Relaxed structures: Li

One point defect at a time was put into pure Li: Li vacancy; Li interstitial; H interstitial. The perfect cell has 54 atoms. Its lattice was held, and the atoms relaxed.

Li (Im-3m), relaxed in r2SCAN:
{"group": "Im-3m", "cell": {"a": 3.478}, "sites": [["Li", "2a", 0, 0, 0]]}

A neutral Li vacancy in Li (Im-3m), 54-atom cell, relaxed in r2SCAN:
{"group": "Pm-3m", "cell": {"a": 10.435}, "sites": [["Li", "1b", 0.5, 0.5, 0.5], ["Li", "6e", 0, 0, 0.3459], ["Li", "6f", 0.1654, 0.5, 0.5], ["Li", "8g", 0.1549, 0.1549, 0.1549], ["Li", "8g", 0.3283, 0.3283, 0.3283], ["Li", "12i", 0, 0.3308, 0.3308], ["Li", "12j", 0.1676, 0.1676, 0.5]]}

A neutral Li vacancy in Li (Im-3m), 54-atom cell, relaxed in PBEsol:
{"group": "Pm-3m", "cell": {"a": 10.306}, "sites": [["Li", "1b", 0.5, 0.5, 0.5], ["Li", "6e", 0, 0, 0.3455], ["Li", "6f", 0.1653, 0.5, 0.5], ["Li", "8g", 0.1556, 0.1556, 0.1556], ["Li", "8g", 0.3287, 0.3287, 0.3287], ["Li", "12i", 0, 0.3307, 0.3307], ["Li", "12j", 0.1676, 0.1676, 0.5]]}

A neutral Li interstitial in Li (Im-3m), 54-atom cell, relaxed in r2SCAN:
{"group": "C2", "cell": {"a": 14.758, "b": 14.758, "c": 10.435, "beta": 90.0}, "sites": [["Li", "2a", 0, 0.2408, 0], ["Li", "4c", 0.0736, 0.7524, 0.4254], ["Li", "4c", 0.0765, 0.4213, 0.7491], ["Li", "4c", 0.0774, 0.251, 0.2566], ["Li", "4c", 0.0792, 0.0853, 0.758], ["Li", "4c", 0.0799, 0.5835, 0.2537], ["Li", "4c", 0.0801, 0.7493, 0.7538], ["Li", "4c", 0.0808, 0.9142, 0.2536], ["Li", "4c", 0.0821, 0.0821, 0.414], ["Li", "4c", 0.0824, 0.9163, 0.915], ["Li", "4c", 0.0841, 0.5832, 0.9182], ["Li", "4c", 0.0853, 0.4176, 0.4205], ["Li", "4c", 0.086, 0.5863, 0.5775], ["Li", "4c", 0.0864, 0.9176, 0.5825], ["Li", "4c", 0.0868, 0.4139, 0.0766], ["Li", "4c", 0.0873, 0.7505, 0.0779], ["Li", "4c", 0.0888, 0.2487, 0.5791], ["Li", "4c", 0.0904, 0.0804, 0.0807], ["Li", "4c", 0.1375, 0.2579, 0.8601], ["Li", "4c", 0.2201, 0.7427, 0.2803], ["Li", "4c", 0.2442, 0.2471, 0.0894], ["Li", "4c", 0.2449, 0.078, 0.5831], ["Li", "4c", 0.2452, 0.9156, 0.0879], ["Li", "4c", 0.2455, 0.749, 0.5855], ["Li", "4c", 0.247, 0.584, 0.0888], ["Li", "4c", 0.2472, 0.4127, 0.5904], ["Li", "4c", 0.2483, 0.5814, 0.7468], ["Li", "4c", 0.2492, 0.415, 0.2481]]}

A neutral Li interstitial in Li (Im-3m), 54-atom cell, relaxed in PBEsol:
{"group": "C2", "cell": {"a": 14.575, "b": 14.575, "c": 10.306, "beta": 90.0}, "sites": [["Li", "2a", 0, 0.2394, 0], ["Li", "4c", 0.0737, 0.7525, 0.4254], ["Li", "4c", 0.0765, 0.4218, 0.7485], ["Li", "4c", 0.0773, 0.2511, 0.2566], ["Li", "4c", 0.0794, 0.0857, 0.7583], ["Li", "4c", 0.0799, 0.5835, 0.2535], ["Li", "4c", 0.0801, 0.7491, 0.7539], ["Li", "4c", 0.0809, 0.914, 0.2538], ["Li", "4c", 0.082, 0.082, 0.4138], ["Li", "4c", 0.0822, 0.9163, 0.9147], ["Li", "4c", 0.0843, 0.5831, 0.9185], ["Li", "4c", 0.0854, 0.4176, 0.4206], ["Li", "4c", 0.0859, 0.5864, 0.5773], ["Li", "4c", 0.0864, 0.9177, 0.5828], ["Li", "4c", 0.0865, 0.4135, 0.0766], ["Li", "4c", 0.0873, 0.7506, 0.0779], ["Li", "4c", 0.0888, 0.2487, 0.579], ["Li", "4c", 0.0906, 0.0798, 0.0812], ["Li", "4c", 0.1373, 0.2589, 0.8602], ["Li", "4c", 0.2202, 0.7423, 0.2802], ["Li", "4c", 0.2442, 0.247, 0.0894], ["Li", "4c", 0.2449, 0.0779, 0.5828], ["Li", "4c", 0.245, 0.9158, 0.0876], ["Li", "4c", 0.2455, 0.7491, 0.5856], ["Li", "4c", 0.2472, 0.5843, 0.0888], ["Li", "4c", 0.2472, 0.4125, 0.5905], ["Li", "4c", 0.2481, 0.5814, 0.7465], ["Li", "4c", 0.2491, 0.4151, 0.2478]]}

A neutral H interstitial in Li (Im-3m), 54-atom cell, relaxed in r2SCAN:
{"group": "P4/mmm", "cell": {"a": 10.435, "c": 10.435}, "sites": [["H", "1c", 0.5, 0.5, 0], ["Li", "1a", 0, 0, 0], ["Li", "1d", 0.5, 0.5, 0.5], ["Li", "2g", 0, 0, 0.3074], ["Li", "2h", 0.5, 0.5, 0.186], ["Li", "4j", 0.3565, 0.3565, 0], ["Li", "4k", 0.1566, 0.1566, 0.5], ["Li", "4l", 0, 0.3432, 0], ["Li", "4o", 0.1547, 0.5, 0.5], ["Li", "8r", 0.1774, 0.1774, 0.154], ["Li", "8r", 0.3296, 0.3296, 0.3434], ["Li", "8s", 0, 0.3241, 0.3293], ["Li", "8t", 0.1679, 0.5, 0.1748]]}

A neutral H interstitial in Li (Im-3m), 54-atom cell, relaxed in PBEsol:
{"group": "P4/mmm", "cell": {"a": 10.306, "c": 10.306}, "sites": [["H", "1c", 0.5, 0.5, 0], ["Li", "1a", 0, 0, 0], ["Li", "1d", 0.5, 0.5, 0.5], ["Li", "2g", 0, 0, 0.3079], ["Li", "2h", 0.5, 0.5, 0.1876], ["Li", "4j", 0.3558, 0.3558, 0], ["Li", "4k", 0.1564, 0.1564, 0.5], ["Li", "4l", 0, 0.3433, 0], ["Li", "4o", 0.1549, 0.5, 0.5], ["Li", "8r", 0.177, 0.177, 0.1542], ["Li", "8r", 0.3293, 0.3293, 0.3436], ["Li", "8s", 0, 0.3244, 0.3292], ["Li", "8t", 0.1684, 0.5, 0.1745]]}
